Computed properties of CoPt3Cu3 (Imm2)

The starting structure is that of Cu (Fm-3m), with 3/7 of the Cu replaced by Pt and 1/7 of the Cu replaced by Co in one ordered arrangement.

The geometry is from PBEsol (VASP, 500 eV cutoff) under symmetry constraints. Values from the machine-learned potential SevenNet-l3i5 follow a separate relaxation.

Computing times, on virtual CPUs of a shared server
Method | k-points | One run
PBEsol (VASP) | 13×13×13 | 4.1 min on 16 CPUs
SevenNet-l3i5 | n/a | under 1 s on 1 CPU
One run is the wall time to compute the 7-atom cell from scratch, at fixed geometry with those k-points, plus any analysis of its bands, orbitals and charges, which differs between methods.

The density of states is a broadened average over interpolated bands, and can be 20% or more from the value at the Fermi level itself. The spins were started parallel, and another order may lie lower.

data_CoPt3Cu3
_symmetry_space_group_name_H-M 'Imm2'
_symmetry_Int_Tables_number 44
_cell_length_a 2.664
_cell_length_b 3.683
_cell_length_c 18.615
_cell_angle_alpha 90
_cell_angle_beta 90
_cell_angle_gamma 90
loop_
_atom_site_label
_atom_site_fract_x
_atom_site_fract_y
_atom_site_fract_z
Co1 0 0 0.7162
Cu1 0 0 0.1517
Cu2 0 0 0.2812
Cu3 0 0 0.849
Pt1 0 0 0.0006
Pt2 0 0 0.582
Pt3 0 0 0.4194

At 0 K, SevenNet-l3i5 finds it unstable, with imaginary vibration in a supercell of 56 atoms (down to 91i cm⁻¹). In PBEsol it is unstable against its elements.

Property | Method and value
Formation energy (eV/atom) | PBEsol gives 0.045, SevenNet-l3i5 gives −0.020
Spin moment per atom (μB) | PBEsol gives 0.30
Volume per atom (Å³) | PBEsol gives 13.05, SevenNet-l3i5 gives 13.48
Bulk modulus (GPa) | SevenNet-l3i5 gives 205
Density of states at E_F (states/eV per atom) | PBEsol gives 1.17

It has no band gap in PBEsol, and the states at the Fermi level are mainly Pt d and Co d.